Monoclinic Ca2FeTaO6 from first principles

The starting structure is Materials Project mp-1341944.

VASP relaxed the atoms and the lattice in PBE+U, with PBE PAW potentials (O, Ca_pv, Fe_pv, Ta_pv), a 520 eV cutoff, Gaussian smearing of 0.05 eV, U = 5.3 eV on Fe d and 4×3×4 k-points along the computed cell's own vectors. r2SCAN was run once at that geometry, with no U, from the same starting spins. The spins are collinear and spin–orbit coupling is left out, so no moment has an orbital part. An atom's moment is the part within a sphere round it, so the atoms' moments needn't add up to the cell's. In a test, such moments on V to Ni lay typically 0.2 to 0.4 μB from measured ordered moments. In a test, a search of spin orders like the one below ended with antiparallel spins for three in four known antiferromagnets, and with parallel ones for seven in eight ferromagnets.

Computing times, on virtual CPUs of a shared server
Method | k-points | Work | Runs | Total CPU time
PBE+U (VASP) | 4×3×4 | 1 cell of 20 atoms, relaxed | 5 | 81 min
r2SCAN (VASP) | 4×3×4 | 1 cell of 20 atoms, fixed geometry | 1 | 29 min
A total includes any relaxation, mostly from another method's geometry, and further runs for band edges, spin states, other properties or references, whose cells and meshes can differ.

The PBE+U formation energy is against the pure elements, each relaxed by the same method but with no U on Fe. It includes the fitted corrections of Wang et al. (2021) that the Materials Project uses: −0.687 eV for each O and −2.256 eV for each Fe. In a test on known compounds, such values lay typically 0.05 eV per atom from measured enthalpies, and over 0.18 in one case of ten. It doesn't show whether the crystal is stable against other compounds.

Property | Method and value
Net spin moment of the 20-atom cell | PBE+U gives 0.00 μB, r2SCAN gives 0.00 μB
Formation energy | PBE+U gives −3.061 eV/atom
Volume | PBE+U gives 12.04 Å³ per atom

In PBE+U the state given has antiparallel spins that cancel, and a gap at the computed k-points. Its spins started with sizes of 5 μB on Fe. The crystal was first relaxed from a start with parallel spins, and one other pattern of signs was then tried at that geometry. That lay 72 meV per atom of Fe below the first state, so it was relaxed in its turn and is the one given. The first had parallel spins, with a net moment of 10.00 μB for this cell. An order that wasn't tried may lie lower. The relaxation kept the symmetry of the atoms and their starting spins. Any distortions of under 0.02 Å were then averaged out.

The crystal is monoclinic (P21/m). Its 20-atom cell in fractional coordinates:
a, b, c = 5.477, 7.784, 5.647 Å; α, β, γ = 90°, 90.22°, 90°
O 0.1958 0.4519 0.7897
O 0.7084 0.5461 0.6972
O 0.8042 0.5481 0.2103
O 0.2916 0.0461 0.3028
O 0.9071 0.25 0.4713
O 0.2916 0.4539 0.3028
O 0.7084 0.9539 0.6972
O 0.1958 0.0481 0.7897
O 0.4117 0.75 0.0287
O 0.8042 0.9519 0.2103
O 0.5883 0.25 0.9713
O 0.0929 0.75 0.5287
Ca 0.9934 0.75 0.9591
Ca 0.5126 0.75 0.4362
Ca 0.4874 0.25 0.5638
Ca 0.0066 0.25 0.0409
Fe 0.5 0 0
Fe 0.5 0.5 0
Ta 0 0 0.5
Ta 0 0.5 0.5

Spin moments in μB, in the same order of atoms:
PBE+U: −0.07 −0.07 −0.07 0.07 0.00 −0.07 0.07 0.07 0.00 0.07 0.00 0.00 0.00 0.00 0.00 0.00 4.28 −4.28 0.03 −0.03
r2SCAN: −0.09 −0.08 −0.09 0.08 0.00 −0.08 0.08 0.09 0.00 0.09 0.00 0.00 0.00 0.00 0.00 0.00 4.10 −4.10 0.04 −0.04